Crystal record: NbTi2Si2C5 (P3m1)

The starting structure is that of SiC (P3m1), with 2/5 of the Si replaced by Ti and 1/5 of the Si replaced by Nb in one ordered arrangement.

r2SCAN: meta-GGA DFT (our DFT code), gave the structure
HSE06: hybrid DFT (our DFT code), relaxed for itself
PBEsol: plane-wave DFT (our DFT code), relaxed for itself

Computing times, on virtual CPUs of a shared AMD EPYC server
Method | k-points | One run
r2SCAN (our DFT code) | 11×11×3 | 57 s on 1 CPU
PBEsol (our DFT code) | 11×11×3 | 19 s on 1 CPU
r2SCAN+SOC (VASP) | 11×11×3 | not given
revTPSS (VASP) | 11×11×3 | not given
HSE06 (our DFT code) | 10×10×3 | 50 s on 4 CPUs
PBEsol+DMFT (w2dynamics) | 14×14×4 | not given
One run is the wall time to compute the 10-atom cell from scratch, at fixed geometry with those k-points, plus any analysis of its bands, orbitals and charges, which differs between methods. DMFT's k-points and times are for primitive cells, which can have fewer atoms, and one run covers its bands and all the iterations of its loop.

The formation energy's elemental references include diamond-cubic C. HSE06 tends to make a metal's bands too wide and its moments too large, so a GGA is often nearer to measurement. The density of states is a broadened average over interpolated bands, and can be 20% or more from the value at the Fermi level itself.

The crystal is trigonal (P3m1). Its primitive cell in extended XYZ format, in Å:
10
Lattice="3.2384 0 0 -1.6192 2.8046 0 0 0 13.4667" pbc="T T T"
C 0 0 12.648
C 1.619 0.935 4.601
C 0 1.87 2.116
C 0 0 7.433
C 0 1.87 10.254
Si 0 0 10.722
Si 1.619 0.935 2.73
Ti 0 0 5.368
Ti 0 1.87 8.094
Nb 0 1.87 0.001

Property | Method and value
Formation energy (eV/atom) | r2SCAN gives −0.154, HSE06 gives −0.082, PBEsol gives −0.012
Volume per atom (Å³) | r2SCAN gives 12.23, HSE06 gives 12.11, PBEsol gives 12.06
Bulk modulus (GPa) | r2SCAN gives 189, PBEsol gives 189
Density of states at E_F (states/eV per atom) | r2SCAN gives 0.38, HSE06 gives 0.29, PBEsol gives 0.37
Shear modulus (GPa) | r2SCAN gives 76, PBEsol gives 68
Debye temperature from elasticity (K) | r2SCAN gives 618, PBEsol gives 589

It has no band gap in r2SCAN, and the states at the Fermi level are mainly Ti d and Nb d. It has none in HSE06 either. Dynamical mean-field theory (PBEsol+DMFT in w2dynamics; U = 3 eV and J = 0.48 eV on Nb d; U = 3.7 eV and J = 0.57 eV on Ti d) describes the paramagnet at 600 K. Such results depend on U and J. The paramagnet is a Fermi liquid. It has a mass enhancement of 1.1 and no large unscreened d moment.

At 0 K, PBEsol finds no imaginary vibration at the zone centre.